Relaxed structures: In2GaAlN4

One point defect at a time was put into In2GaAlN4: Ga vacancy; Al-on-In antisite (site 2 of 2). The perfect cell has 32 atoms. Its lattice was held, and the atoms relaxed.

A neutral Ga vacancy in In2GaAlN4 (I-4), 32-atom cell, spin-polarized, relaxed in PBEsol (VASP):
{"group": "I-4", "cell": {"a": 6.692, "c": 18.56}, "sites": [["Al", "8g", 0.2435, 0.2468, 0.6269], ["Ga", "2b", 0, 0, 0.5], ["Ga", "2c", 0, 0.5, 0.25], ["Ga", "2d", 0, 0.5, 0.75], ["In", "4e", 0, 0, 0.2473], ["In", "4f", 0, 0.5, 0.5024], ["In", "8g", 0.2488, 0.2507, 0.8751], ["N", "8g", 0.0211, 0.7352, 0.3116], ["N", "8g", 0.022, 0.2302, 0.5642], ["N", "8g", 0.0238, 0.729, 0.814], ["N", "8g", 0.0247, 0.2599, 0.0714]]}

A neutral Al-on-In antisite (site 2 of 2) in In2GaAlN4 (I-4), 32-atom cell, relaxed in PBEsol (VASP):
{"group": "I-4", "cell": {"a": 6.692, "c": 18.56}, "sites": [["Al", "2b", 0, 0, 0.5], ["Al", "8g", 0.2463, 0.2465, 0.377], ["Ga", "4e", 0, 0, 0.2471], ["Ga", "4f", 0, 0.5, 0.0005], ["In", "2a", 0, 0, 0], ["In", "2c", 0, 0.5, 0.25], ["In", "2d", 0, 0.5, 0.75], ["In", "8g", 0.2449, 0.7547, 0.3771], ["N", "8g", 0.0224, 0.236, 0.8168], ["N", "8g", 0.0226, 0.7315, 0.0638], ["N", "8g", 0.0236, 0.7545, 0.557], ["N", "8g", 0.0244, 0.2295, 0.3127]]}
